Relaxed structures: Mo2As2P

The As and P atoms of Mo2As2P were arranged in different patterns on the sites that they share. All patterns used one cell of 10 atoms with 6 of these sites, and the atoms and the lattice relaxed.

Mo2As2P (Imm2), Imm2 order with 30% unlike pairs, relaxed in r2SCAN:
{"group": "Imm2", "cell": {"a": 3.397, "b": 17.085, "c": 5.88}, "sites": [["As", "2a", 0, 0, 0.3339], ["As", "2b", 0, 0.5, 0.333], ["As", "4d", 0, 0.1869, 0.3333], ["Mo", "4d", 0, 0.0962, 0.9976], ["Mo", "4d", 0, 0.4039, 0.0023], ["P", "4d", 0, 0.3217, 0.3334]]}

Mo2As2P (Imm2), Imm2 order with 30% unlike pairs, relaxed in PBEsol:
{"group": "Imm2", "cell": {"a": 3.344, "b": 17.197, "c": 5.788}, "sites": [["As", "2a", 0, 0, 0.3339], ["As", "2b", 0, 0.5, 0.3328], ["As", "4d", 0, 0.1874, 0.3334], ["Mo", "4d", 0, 0.0961, 0.998], ["Mo", "4d", 0, 0.404, 0.0019], ["P", "4d", 0, 0.3215, 0.3333]]}

Mo2As2P (Cm), relaxed in PBEsol:
{"group": "Cm", "cell": {"a": 18.196, "b": 3.333, "c": 5.783, "beta": 108.52}, "sites": [["As", "2a", 0.0009, 0, 0.6684], ["As", "2a", 0.1781, 0, 0.8448], ["As", "2a", 0.1872, 0.5, 0.3523], ["As", "2a", 0.3163, 0, 0.9819], ["Mo", "2a", 0.091, 0, 0.1039], ["Mo", "2a", 0.0913, 0.5, 0.576], ["Mo", "2a", 0.406, 0, 0.4041], ["Mo", "2a", 0.4077, 0.5, 0.9091], ["P", "2a", 0.3236, 0.5, 0.4908], ["P", "2a", 0.4979, 0, 0.1629]]}

Mo2As2P (Amm2), relaxed in r2SCAN:
{"group": "Amm2", "cell": {"a": 8.628, "b": 3.37, "c": 5.837}, "sites": [["As", "4c", 0.3594, 0, 0.3339], ["Mo", "4c", 0.1781, 0, 0.0006], ["P", "2a", 0, 0, 0.3338]]}

Mo2As2P (Amm2), relaxed in PBEsol:
{"group": "Amm2", "cell": {"a": 8.676, "b": 3.321, "c": 5.753}, "sites": [["As", "4c", 0.3599, 0, 0.3339], ["Mo", "4c", 0.1772, 0, 0.0007], ["P", "2a", 0, 0, 0.3338]]}

Mo2As2P (Imm2), Imm2 order with 10% unlike pairs, relaxed in r2SCAN:
{"group": "Imm2", "cell": {"a": 3.393, "b": 17.103, "c": 5.887}, "sites": [["As", "4d", 0, 0.2527, 0.3341], ["As", "4d", 0, 0.4315, 0.3341], ["Mo", "4d", 0, 0.1546, 0.0123], ["Mo", "4d", 0, 0.3471, 0.9893], ["P", "4d", 0, 0.0661, 0.3332]]}

Mo2As2P (Imm2), Imm2 order with 10% unlike pairs, relaxed in PBEsol:
{"group": "Imm2", "cell": {"a": 3.339, "b": 17.219, "c": 5.796}, "sites": [["As", "4d", 0, 0.0681, 0.3337], ["As", "4d", 0, 0.2469, 0.3339], ["Mo", "4d", 0, 0.153, 0.9884], ["Mo", "4d", 0, 0.3455, 0.0133], ["P", "4d", 0, 0.4342, 0.3336]]}
